Computed properties of WTi3SSe7 (P3m1)

WTi3SSe7 was derived from WMo3SSe7 (P3m1; itself made from MoSe2 by substitution) by replacing Mo by Ti.

rev-vdW-DF2: plane-wave DFT (VASP), gave the structure

Computing times, on virtual CPUs of a shared server
Method | k-points | One run
rev-vdW-DF2 (VASP) | 11×11×1 | 2.6 min on 8 CPUs
HSE03 (VASP) | 6×6×1 | 7.5 min on 12 CPUs
One run is the wall time to compute the 12-atom cell from scratch, at fixed geometry with those k-points, plus any analysis of its bands, orbitals and charges, which differs between methods.

The formation energy's elemental references include the S8 molecule. A review of the runs doubts the band gap from HSE03 (VASP), as the step to a band edge, which was taken from another method's bands, may not hold here.

Trigonal, P3m1 (No. 156), with a = 3.410 Å, c = 25.259 Å
S 1b (1/3, 2/3, 0.4370)
Se 1c (2/3, 1/3, 0.1920), 1b (1/3, 2/3, 0.3141), 1c (2/3, 1/3, 0.0617), 1b (1/3, 2/3, 0.9388), 1c (2/3, 1/3, 0.6863), 1b (1/3, 2/3, 0.8095), 1c (2/3, 1/3, 0.5570)
Ti 1c (2/3, 1/3, 0.3811), 1c (2/3, 1/3, 0.8740), 1b (1/3, 2/3, 0.6216)
W 1b (1/3, 2/3, 0.1269)

W has 6 Se at 2.57 Å.

Property | rev-vdW-DF2
Formation energy (eV/atom) | −0.934
Volume per atom (Å³) | 21.19

It has no band gap in rev-vdW-DF2. The tight-binding model GFN1-xTB disagrees on the volume per atom, giving 18.72 Å³.